Computed properties of Cd4Sn2STe5 (P3m1)

This crystal was derived from Pb4Sn2STe5 (P3m1; itself made from PbTe by substitution) by replacing Pb by Cd.

PBEsol: plane-wave DFT (our DFT code), gave the structure
HSE06: hybrid DFT (VASP), at the PBEsol geometry
MACE-MPA-0: machine-learned potential, relaxed for itself

Computing times, on virtual CPUs of a shared AMD EPYC server
Method | k-points | One run
PBEsol (our DFT code) | 8×8×2 | 76 s on 1 CPU
r2SCAN (our DFT code) | 8×8×2 | 68 s on 1 CPU
TASK (VASP) | 8×8×2 | not given
HSE06 (VASP) | 8×8×2 | not given
MACE-MPA-0 | n/a | under 1 s on 1 CPU
One run is the wall time to compute the 12-atom cell from scratch, at fixed geometry with those k-points, plus any analysis of its bands, orbitals and charges, which differs between methods. HSE06 (VASP) takes its exact exchange from every second k-point along each axis.

A machine-learned potential finds that this structure, once disturbed, distorts and gains at least 32 meV per atom. The formation energy's elemental references include the S8 molecule. HSE06 tends to make a metal's bands too wide and its moments too large, so a GGA is often nearer to measurement. The density of states is a broadened average over interpolated bands, and can be 20% or more from the value at the Fermi level itself.

The crystal is trigonal (P3m1). Its primitive cell in POSCAR format:
Cd4Sn2STe5
1.0
4.2458 0 0
-2.1229 3.6769 0
0 0 20.6691
S Sn Te Cd
1 2 5 4
Direct
0.3333 0.6667 0.6719
0.6667 0.3333 0.5939
0.3333 0.6667 0.9115
0 0 0.0014
0.3333 0.6667 0.1678
0.6667 0.3333 0.3372
0 0 0.5038
0.6667 0.3333 0.8209
0.6667 0.3333 0.088
0 0 0.2526
0.3333 0.6667 0.4171
0 0 0.7339

Property | Method and value
Formation energy (eV/atom) | PBEsol gives −0.309, MACE-MPA-0 gives −0.332
Volume per atom (Å³) | PBEsol gives 26.89, MACE-MPA-0 gives 28.76
Bulk modulus (GPa) | PBEsol gives 56
Density of states within 0.4 eV of E_F (states/eV per atom) | PBEsol gives 0.19, HSE06 gives 0.11
Shear modulus (GPa) | PBEsol gives 22
Debye temperature from elasticity (K) | PBEsol gives 199

It has no band gap in PBEsol. It has none in HSE06 either.

At 0 K, PBEsol finds no imaginary vibration at the zone centre, though r2SCAN in our DFT code finds it unstable, with imaginary vibration at the zone centre (down to 38i cm⁻¹).